Relaxed structures: GeSiC2

Biaxial strain was applied to GeSiC2 in the (0001) plane. Positive strain is tensile. The atoms and the rest of the lattice relaxed, so that the only stress is the imposed one.

GeSiC2 (R3m), relaxed in SCAN (GPAW):
{"group": "R3m", "cell": {"a": 3.155, "c": 16.16}, "sites": [["C", "3a", 0, 0, 0.515], ["C", "3a", 0, 0, 0.6134], ["Ge", "3a", 0, 0, 0.1353], ["Si", "3a", 0, 0, 0.9863]]}

GeSiC2 (R3m), +0.8% biaxial strain in the (0001) plane, relaxed in PBEsol (Quantum ESPRESSO):
{"group": "R3m", "cell": {"a": 3.173, "c": 16.13}, "sites": [["C", "3a", 0, 0, 0.515], ["C", "3a", 0, 0, 0.6132], ["Ge", "3a", 0, 0, 0.1355], ["Si", "3a", 0, 0, 0.9863]]}

GeSiC2 (R3m), +0.8% biaxial strain in the (0001) plane, relaxed in PBE (VASP):
{"group": "R3m", "cell": {"a": 3.207, "c": 16.284}, "sites": [["C", "3a", 0, 0, 0.3868], ["C", "3a", 0, 0, 0.4845], ["Ge", "3a", 0, 0, 0.8646], ["Si", "3a", 0, 0, 0.0141]]}

GeSiC2 (R3m), +0.8% biaxial strain in the (0001) plane, relaxed in SCAN (GPAW):
{"group": "R3m", "cell": {"a": 3.181, "c": 16.139}, "sites": [["C", "3a", 0, 0, 0.3865], ["C", "3a", 0, 0, 0.4852], ["Ge", "3a", 0, 0, 0.8645], ["Si", "3a", 0, 0, 0.0138]]}

GeSiC2 (R3m), +1.6% biaxial strain in the (0001) plane, relaxed in PBEsol (Quantum ESPRESSO):
{"group": "R3m", "cell": {"a": 3.199, "c": 16.108}, "sites": [["C", "3a", 0, 0, 0.5149], ["C", "3a", 0, 0, 0.6133], ["Ge", "3a", 0, 0, 0.1356], ["Si", "3a", 0, 0, 0.9863]]}

GeSiC2 (R3m), +1.6% biaxial strain in the (0001) plane, relaxed in PBE (VASP):
{"group": "R3m", "cell": {"a": 3.233, "c": 16.262}, "sites": [["C", "3a", 0, 0, 0.5154], ["C", "3a", 0, 0, 0.6132], ["Ge", "3a", 0, 0, 0.1355], ["Si", "3a", 0, 0, 0.9858]]}

GeSiC2 (R3m), +1.6% biaxial strain in the (0001) plane, relaxed in SCAN (GPAW):
{"group": "R3m", "cell": {"a": 3.206, "c": 16.118}, "sites": [["C", "3a", 0, 0, 0.5147], ["C", "3a", 0, 0, 0.6135], ["Ge", "3a", 0, 0, 0.1356], ["Si", "3a", 0, 0, 0.9862]]}

GeSiC2 (R3m), +2.4% biaxial strain in the (0001) plane, relaxed in PBEsol (Quantum ESPRESSO):
{"group": "R3m", "cell": {"a": 3.224, "c": 16.086}, "sites": [["C", "3a", 0, 0, 0.3867], ["C", "3a", 0, 0, 0.4853], ["Ge", "3a", 0, 0, 0.8643], ["Si", "3a", 0, 0, 0.0138]]}

GeSiC2 (R3m), +2.4% biaxial strain in the (0001) plane, relaxed in PBE (VASP):
{"group": "R3m", "cell": {"a": 3.258, "c": 16.242}, "sites": [["C", "3a", 0, 0, 0.5152], ["C", "3a", 0, 0, 0.6133], ["Ge", "3a", 0, 0, 0.1357], ["Si", "3a", 0, 0, 0.9858]]}

GeSiC2 (R3m), +2.4% biaxial strain in the (0001) plane, relaxed in SCAN (GPAW):
{"group": "R3m", "cell": {"a": 3.231, "c": 16.097}, "sites": [["C", "3a", 0, 0, 0.3864], ["C", "3a", 0, 0, 0.4854], ["Ge", "3a", 0, 0, 0.8643], ["Si", "3a", 0, 0, 0.0139]]}

GeSiC2 (R3m), +2.4% biaxial strain in the (0001) plane, other dimensions held, relaxed in PBEsol (Quantum ESPRESSO):
{"group": "R3m", "cell": {"a": 3.224, "c": 16.153}, "sites": [["C", "3a", 0, 0, 0.3868], ["C", "3a", 0, 0, 0.4852], ["Ge", "3a", 0, 0, 0.8642], ["Si", "3a", 0, 0, 0.0138]]}

GeSiC2 (R3m), +2.4% biaxial strain in the (0001) plane, other dimensions held, relaxed in PBE (VASP):
{"group": "R3m", "cell": {"a": 3.258, "c": 16.306}, "sites": [["C", "3a", 0, 0, 0.5153], ["C", "3a", 0, 0, 0.6132], ["Ge", "3a", 0, 0, 0.1357], ["Si", "3a", 0, 0, 0.9858]]}

GeSiC2 (R3m), +2.4% biaxial strain in the (0001) plane, other dimensions held, relaxed in SCAN (GPAW):
{"group": "R3m", "cell": {"a": 3.231, "c": 16.161}, "sites": [["C", "3a", 0, 0, 0.3866], ["C", "3a", 0, 0, 0.4853], ["Ge", "3a", 0, 0, 0.8643], ["Si", "3a", 0, 0, 0.0139]]}
